Relaxed structures: Cs2VF4

Films of Cs2VF4 with (001) faces were cut to different thicknesses. Each has the bulk's composition, and bare surfaces. Indices refer to the conventional cell of the ordered crystal (I4/mmm). The in-plane lattice was held at the bulk's, and all atoms relaxed.

Cs2VF4 (I4/mmm), spin-polarized, not the ground state, relaxed in HSE06:
{"group": "I4/mmm", "cell": {"a": 4.289, "c": 14.905}, "sites": [["Cs", "4e", 0, 0, 0.3524], ["F", "4c", 0, 0.5, 0], ["F", "4e", 0, 0, 0.1397], ["V", "2a", 0, 0, 0]]}

Cs2VF4 (I4/mmm), spin-polarized, not the ground state, relaxed in r2SCAN+D3(BJ)-ATM:
{"group": "I4/mmm", "cell": {"a": 4.247, "c": 14.664}, "sites": [["Cs", "4e", 0, 0, 0.3507], ["F", "4c", 0, 0.5, 0], ["F", "4e", 0, 0, 0.1414], ["V", "2a", 0, 0, 0]]}

The (001) surface of Cs2VF4 (I4/mmm), 7.3 Å film, spin-polarized, not the ground state, relaxed in HSE06:
7
Lattice="4.2923 0 0 0 4.2923 0 0 0 17.312" pbc="T T F"
Cs 0 0 6.45
F 2.146 2.146 6.583
F 2.146 0 8.656
F 0 2.146 8.656
V 2.146 2.146 8.656
F 2.146 2.146 10.729
Cs 0 0 10.862

The (001) surface of Cs2VF4 (I4/mmm), 7.3 Å film, spin-polarized, not the ground state, relaxed in PBEsol:
7
Lattice="4.2259 0 0 0 4.2259 0 0 0 17.312" pbc="T T F"
Cs 0 0 6.467
F 2.113 2.113 6.618
F 2.113 0 8.656
F 0 2.113 8.656
V 2.113 2.113 8.656
F 2.113 2.113 10.694
Cs 0 0 10.845

The (001) surface of Cs2VF4 (I4/mmm), 7.3 Å film, spin-polarized, not the ground state, relaxed in r2SCAN:
7
Lattice="4.2637 0 0 0 4.2637 0 0 0 17.312" pbc="T T F"
Cs 0 0 6.464
F 2.132 2.132 6.588
F 2.132 0 8.656
F 0 2.132 8.656
V 2.132 2.132 8.656
F 2.132 2.132 10.724
Cs 0 0 10.848

The (001) surface of Cs2VF4 (I4/mmm), 7.3 Å film, spin-polarized, not the ground state, relaxed in r2SCAN+D3(BJ)-ATM:
7
Lattice="4.2475 0 0 0 4.2475 0 0 0 17.312" pbc="T T F"
Cs 0 0 6.461
F 2.124 2.124 6.588
F 2.124 0 8.656
F 0 2.124 8.656
V 2.124 2.124 8.656
F 2.124 2.124 10.724
Cs 0 0 10.851

The (001) surface of Cs2VF4 (I4/mmm), 14.6 Å film, spin-polarized, not the ground state, relaxed in HSE06:
14
Lattice="4.2923 0 0 0 4.2923 0 0 0 24.6071" pbc="T T F"
Cs 0 0 6.37
F 2.146 2.146 6.507
F 2.146 0 8.57
F 0 2.146 8.57
V 2.146 2.146 8.577
F 2.146 2.146 10.662
Cs 0 0 10.775
Cs 2.146 2.146 13.833
F 0 0 13.945
V 0 0 16.031
F 2.146 0 16.037
F 0 2.146 16.037
F 0 0 18.1
Cs 2.146 2.146 18.237

The (001) surface of Cs2VF4 (I4/mmm), 14.6 Å film, spin-polarized, not the ground state, relaxed in PBEsol:
14
Lattice="4.2259 0 0 0 4.2259 0 0 0 24.6071" pbc="T T F"
Cs 0 0 6.462
F 2.113 2.113 6.62
F 2.113 0 8.647
F 0 2.113 8.647
V 2.113 2.113 8.656
F 2.113 2.113 10.718
Cs 0 0 10.809
Cs 2.113 2.113 13.798
F 0 0 13.889
V 0 0 15.951
F 2.113 0 15.96
F 0 2.113 15.96
F 0 0 17.987
Cs 2.113 2.113 18.146

The (001) surface of Cs2VF4 (I4/mmm), 14.6 Å film, spin-polarized, not the ground state, relaxed in r2SCAN:
14
Lattice="4.2637 0 0 0 4.2637 0 0 0 24.6071" pbc="T T F"
Cs 0 0 6.428
F 2.132 2.132 6.556
F 2.132 0 8.614
F 0 2.132 8.614
V 2.132 2.132 8.62
F 2.132 2.132 10.698
Cs 0 0 10.811
Cs 2.132 2.132 13.796
F 0 0 13.909
V 0 0 15.987
F 2.132 0 15.993
F 0 2.132 15.993
F 0 0 18.051
Cs 2.132 2.132 18.179

The (001) surface of Cs2VF4 (I4/mmm), 14.6 Å film, spin-polarized, not the ground state, relaxed in r2SCAN+D3(BJ)-ATM:
14
Lattice="4.2475 0 0 0 4.2475 0 0 0 24.6071" pbc="T T F"
Cs 0 0 6.44
F 2.124 2.124 6.569
F 2.124 0 8.628
F 0 2.124 8.628
V 2.124 2.124 8.633
F 2.124 2.124 10.71
Cs 0 0 10.825
Cs 2.124 2.124 13.782
F 0 0 13.897
V 0 0 15.974
F 2.124 0 15.979
F 0 2.124 15.979
F 0 0 18.038
Cs 2.124 2.124 18.167

The (001) surface of Cs2VF4 (I4/mmm), 21.9 Å film, spin-polarized, not the ground state, relaxed in HSE06:
21
Lattice="4.2923 0 0 0 4.2923 0 0 0 31.9022" pbc="T T F"
Cs 0 0 6.322
F 2.146 2.146 6.459
F 2.146 0 8.522
F 0 2.146 8.522
V 2.146 2.146 8.528
F 2.146 2.146 10.612
Cs 0 0 10.721
Cs 2.146 2.146 13.758
F 0 0 13.871
V 0 0 15.951
F 2.146 0 15.951
F 0 2.146 15.951
F 0 0 18.032
Cs 2.146 2.146 18.144
Cs 0 0 21.181
F 2.146 2.146 21.29
F 2.146 0 23.38
F 0 2.146 23.38
V 2.146 2.146 23.374
F 2.146 2.146 25.444
Cs 0 0 25.581

The (001) surface of Cs2VF4 (I4/mmm), 21.9 Å film, spin-polarized, not the ground state, relaxed in PBEsol:
21
Lattice="4.2259 0 0 0 4.2259 0 0 0 31.9022" pbc="T T F"
Cs 0 0 6.46
F 2.113 2.113 6.618
F 2.113 0 8.646
F 0 2.113 8.646
V 2.113 2.113 8.654
F 2.113 2.113 10.717
Cs 0 0 10.804
Cs 2.113 2.113 13.792
F 0 0 13.894
V 0 0 15.951
F 2.113 0 15.951
F 0 2.113 15.951
F 0 0 18.008
Cs 2.113 2.113 18.111
Cs 0 0 21.098
F 2.113 2.113 21.185
V 2.113 2.113 23.248
F 2.113 0 23.257
F 0 2.113 23.257
F 2.113 2.113 25.284
Cs 0 0 25.442

The (001) surface of Cs2VF4 (I4/mmm), 21.9 Å film, spin-polarized, not the ground state, relaxed in r2SCAN:
21
Lattice="4.2637 0 0 0 4.2637 0 0 0 31.9022" pbc="T T F"
Cs 0 0 6.395
F 2.132 2.132 6.523
F 2.132 0 8.581
F 0 2.132 8.581
V 2.132 2.132 8.586
F 2.132 2.132 10.663
Cs 0 0 10.777
Cs 2.132 2.132 13.761
F 0 0 13.877
V 0 0 15.951
F 2.132 0 15.951
F 0 2.132 15.951
F 0 0 18.026
Cs 2.132 2.132 18.141
Cs 0 0 21.125
F 2.132 2.132 21.239
F 2.132 0 23.321
F 0 2.132 23.321
V 2.132 2.132 23.316
F 2.132 2.132 25.379
Cs 0 0 25.507

The (001) surface of Cs2VF4 (I4/mmm), 21.9 Å film, spin-polarized, not the ground state, relaxed in r2SCAN+D3(BJ)-ATM:
21
Lattice="4.2475 0 0 0 4.2475 0 0 0 31.9022" pbc="T T F"
Cs 0 0 6.401
F 2.124 2.124 6.529
F 2.124 0 8.589
F 0 2.124 8.589
V 2.124 2.124 8.594
F 2.124 2.124 10.672
Cs 0 0 10.791
Cs 2.124 2.124 13.756
F 0 0 13.876
V 0 0 15.951
F 2.124 0 15.951
F 0 2.124 15.951
F 0 0 18.026
Cs 2.124 2.124 18.146
Cs 0 0 21.111
F 2.124 2.124 21.23
F 2.124 0 23.313
F 0 2.124 23.313
V 2.124 2.124 23.308
F 2.124 2.124 25.373
Cs 0 0 25.502
